Computed properties of NiPdMn2Co4O8 (C2/m)

NiPdMn2Co4O8 was derived from PdPtCo2O4 (P2/m; itself made from PtCoO2 by substitution) by replacing 50% of the Pd by Ni in an ordered pattern, then replacing Pt by Mn.

Structure relaxed by PBE in the program VASP. Relaxed separately: the machine-learned potential MACE-MPA-0.

Computing times, on virtual CPUs of a shared server
Method | k-points | One run
PBE (VASP) | 6×6×6 | 6.9 min on 16 CPUs
MACE-MPA-0 | n/a | under 1 s on 1 CPU
One run is the wall time to compute the 16-atom cell from scratch, at fixed geometry with those k-points, plus any analysis of its bands, orbitals and charges, which differs between methods.

The density of states is a broadened average over interpolated bands, and can be 20% or more from the value at the Fermi level itself. In a related crystal, the spin moment per atom still moved on a denser k-mesh. PBE often misses the gap of magnetic compounds like this one. The formation energy's elemental references include antiferromagnetic fcc Mn. The spins were started parallel, and another order may lie lower.

The crystal is monoclinic (C2/m). Its primitive cell in extended XYZ format, in Å:
16
Lattice="0 -5.7499 0 4.9351 -2.875 0.0038 -1.6405 2.875 5.8022" pbc="T T T"
O 3.294 -5.742 3.894
O 3.294 -2.883 3.894
O 0.001 -0.008 1.912
O 0.001 -2.867 1.912
O 0.833 -4.312 3.818
O 0.825 -1.437 3.934
O 2.47 -4.312 1.872
O 2.461 -1.437 1.988
Co 1.647 0 2.903
Co 1.647 -2.875 2.903
Co -0.82 1.437 2.901
Co -0.82 -1.437 2.901
Ni 2.468 -4.312 0.002
Pd 2.468 -1.437 0.002
Mn 0 0 0
Mn 0 -2.875 0

At 0 K, MACE-MPA-0 finds it unstable, with imaginary vibration at the zone centre (down to 52i cm⁻¹).

Property | PBE | MACE-MPA-0
Formation energy (eV/atom) | −0.943 | n/a
Spin moment per atom (μB) | 0.50 | n/a
Volume per atom (Å³) | 10.29 | 10.93
Bulk modulus (GPa) | n/a | 145
Density of states within 0.4 eV of E_F (states/eV per atom) | 0.39 | n/a

It has no band gap in PBE.